Computed properties of Zn2Pb5S5Se2 (Cm)

This crystal was derived from Mg2Cd5S5Se2 (Cm; itself made from CdS by substitution) by replacing Cd by Pb, then replacing Mg by Zn.

The geometry is from r2SCAN (VASP, 450 eV cutoff) under symmetry constraints. Single-point runs followed with the hybrid HSE06 (VASP).

Computing times, on virtual CPUs of a shared Intel Xeon server
Method | k-points | One run
r2SCAN (VASP) | 7×7×3 | not given
r2SCAN (GPAW) | 7×7×3 | 44 min on 8 CPUs
MGGAC (VASP) | 7×7×3 | not given
SCAN (VASP) | 7×7×3 | not given
HSE06 (VASP) | 4×4×2 | not given
One run is the wall time to compute the 14-atom cell from scratch, at fixed geometry with those k-points, plus any analysis of its bands, orbitals and charges, which differs between methods.

An atom moved by 0.9 Å as the cell relaxed, so its bonds may not be those that it was built with. Spin-orbit coupling is left out of the properties listed below, though the crystal holds Pb. The formation energy's elemental references include the S8 molecule.

Property | r2SCAN | HSE06
Band gap (eV) | 1.11 | 1.39
Formation energy (eV/atom) | −0.670 | n/a
Volume per atom (Å³) | 27.03 | n/a
Harmonic-mean electron mass (m_e) | 0.397 | n/a

In r2SCAN the gap is indirect; the valence edge is mainly Se p, S p and Pb s. PBEsol in the program VASP disagrees on the band gap, giving 0.61 eV. WC in the program GPAW disagrees on the band gap, giving 0.75 eV. Local-orbital LDA in the program SIESTA has no result, as its relaxation didn't settle in 14 steps. The hybrid DD-r2SCANH in the program VASP has no result, as it needs a permittivity, and no sound one was reached.

At 0 K, the machine-learned potential SevenNet-l3i5 finds no imaginary vibration at the zone centre.

data_Zn2Pb5S5Se2
_symmetry_space_group_name_H-M 'Cm'
_symmetry_Int_Tables_number 8
_cell_length_a 17.713
_cell_length_b 4.095
_cell_length_c 10.801
_cell_angle_alpha 90
_cell_angle_beta 105
_cell_angle_gamma 90
loop_
_atom_site_label
_atom_site_fract_x
_atom_site_fract_y
_atom_site_fract_z
Zn1 0.0105 0 0.9618
Zn2 0.5572 0 0.6984
S1 0.6161 0 0.3287
S2 0.018 0 0.5759
S3 0.4825 0 0.8454
S4 0.6947 0 0.7423
S5 0.1507 0 0.0422
Se1 0.9142 0 0.0962
Se2 0.3204 0 0.4363
Pb1 0.4546 0 0.2889
Pb2 0.876 0 0.6254
Pb3 0.2623 0 0.9041
Pb4 0.7266 0 0.2008
Pb5 0.1662 0 0.5035